Relaxed structures: Cs2O

Biaxial strain was applied to Cs2O in the (0001) plane. Positive strain is tensile. The atoms and the rest of the lattice relaxed, so that the only stress is the imposed one.

Cs2O (R-3m), -1.5% biaxial strain in the (0001) plane, relaxed in r2SCAN+D3(BJ) (VASP):
{"group": "R-3m", "cell": {"a": 4.119, "c": 19.909}, "sites": [["Cs", "6c", 0, 0, 0.2561], ["O", "3a", 0, 0, 0]]}

Cs2O (R-3m), -1.5% biaxial strain in the (0001) plane, relaxed in LDA (CP2K):
{"group": "R-3m", "cell": {"a": 3.947, "c": 20.06}, "sites": [["Cs", "6c", 0, 0, 0.2559], ["O", "3a", 0, 0, 0]]}

Cs2O (R-3m), +1.5% biaxial strain in the (0001) plane, relaxed in PBEsol (VASP) (doubtful):
{"group": "R-3m", "cell": {"a": 4.187, "c": 20.404}, "sites": [["Cs", "6c", 0, 0, 0.2605], ["O", "3a", 0, 0, 0]]}

Cs2O (R-3m), +1.5% biaxial strain in the (0001) plane, relaxed in r2SCAN+D3(BJ) (VASP):
{"group": "R-3m", "cell": {"a": 4.244, "c": 19.201}, "sites": [["Cs", "6c", 0, 0, 0.256], ["O", "3a", 0, 0, 0]]}

Cs2O (R-3m), +1.5% biaxial strain in the (0001) plane, relaxed in LDA (CP2K):
{"group": "R-3m", "cell": {"a": 4.067, "c": 19.551}, "sites": [["Cs", "6c", 0, 0, 0.2563], ["O", "3a", 0, 0, 0]]}

Cs2O (R-3m), +3% biaxial strain in the (0001) plane, relaxed in PBEsol (VASP) (doubtful):
{"group": "R-3m", "cell": {"a": 4.249, "c": 20.141}, "sites": [["Cs", "6c", 0, 0, 0.2609], ["O", "3a", 0, 0, 0]]}

Cs2O (R-3m), +3% biaxial strain in the (0001) plane, relaxed in r2SCAN+D3(BJ) (VASP) (doubtful: it relaxed to a cell whose proportions differ from the given one's by over 8%):
{"group": "R-3m", "cell": {"a": 4.307, "c": 18.801}, "sites": [["Cs", "6c", 0, 0, 0.2559], ["O", "3a", 0, 0, 0]]}

Cs2O (R-3m), +3% biaxial strain in the (0001) plane, relaxed in LDA (CP2K):
{"group": "R-3m", "cell": {"a": 4.127, "c": 19.275}, "sites": [["Cs", "6c", 0, 0, 0.2566], ["O", "3a", 0, 0, 0]]}

Cs2O (R-3m), +3% biaxial strain in the (0001) plane, other dimensions held, relaxed in PBEsol (VASP) (doubtful):
{"group": "R-3m", "cell": {"a": 4.249, "c": 20.65}, "sites": [["Cs", "6c", 0, 0, 0.2624], ["O", "3a", 0, 0, 0]]}

Cs2O (R-3m), +3% biaxial strain in the (0001) plane, other dimensions held, relaxed in r2SCAN+D3(BJ) (VASP):
{"group": "R-3m", "cell": {"a": 4.307, "c": 19.583}, "sites": [["Cs", "6c", 0, 0, 0.2583], ["O", "3a", 0, 0, 0]]}

Cs2O (R-3m), +3% biaxial strain in the (0001) plane, other dimensions held, relaxed in LDA (CP2K):
{"group": "R-3m", "cell": {"a": 4.127, "c": 19.807}, "sites": [["Cs", "6c", 0, 0, 0.2583], ["O", "3a", 0, 0, 0]]}
